Computed properties of Mg3Y2CuAu (P1)

This crystal was modelled from Mg3Y2Cu2 (Cmmm) by replacing 50% of the Cu by Au in an ordered pattern, then rearranging the Au and Cu atoms into a pattern of space group P1.

The DFT code relaxed the cell in PBEsol, with the DFT code's soft PAW datasets, plane waves to 420 eV, Gaussian smearing of 0.1 eV. That geometry also served for the hybrid HSE06.

Computing times, on virtual CPUs of a shared AMD EPYC server
Method | k-points | One run
PBEsol | 6×4×4 | 3.7 min on 2 CPUs
r2SCAN | 6×4×4 | 84 s on 4 CPUs
HSE06 | 6×4×4 | 1.8 min on 16 CPUs
One run is the wall time to compute the 21-atom cell from scratch, at fixed geometry with those k-points, plus any analysis of its bands, orbitals and charges, which differs between methods.

HSE06 tends to make a metal's bands too wide and its moments too large, so a GGA is often nearer to measurement. The density of states is a broadened average over interpolated bands, and can be 20% or more from the value at the Fermi level itself. The k-mesh alone can make changes of about 3% in the density of states, so its trend here is hardly resolved.

The crystal is triclinic (P1). Its primitive cell in POSCAR format:
Mg3Y2CuAu
1.0
-4.4503 0.0282 3.4754
4.4598 0.0462 6.9628
-2.2377 10.1982 -3.4093
Mg Au Cu Y
9 3 3 6
Direct
0.001 0.9984 0
0.3299 0.3368 0.0022
0.6686 0.6655 0
0.5018 0.9227 0.8481
0.8288 0.2546 0.8503
0.1632 0.586 0.844
0.1742 0.7497 0.1569
0.5002 0.078 0.1515
0.8317 0.4133 0.158
0.5048 0.7908 0.5764
0.8402 0.1174 0.5812
0.4882 0.2124 0.4194
0.1534 0.4531 0.5735
0.1749 0.8843 0.4224
0.8389 0.5419 0.4265
0.6788 0.8361 0.3438
0.9959 0.1762 0.3447
0.3275 0.5137 0.3476
0.3286 0.1641 0.6578
0.6617 0.4924 0.6539
0.0076 0.8184 0.6535

Formation energy (eV/atom): PBEsol gives −0.333
Volume per atom (Å³): PBEsol gives 22.62
Density of states within 0.4 eV of E_F (states/eV per atom): PBEsol gives 0.62, HSE06 gives 0.49

It has no band gap in PBEsol. It has none in HSE06 either.

At 0 K, the machine-learned potential SevenNet-l3i5 finds no imaginary vibration in a supercell of 42 atoms.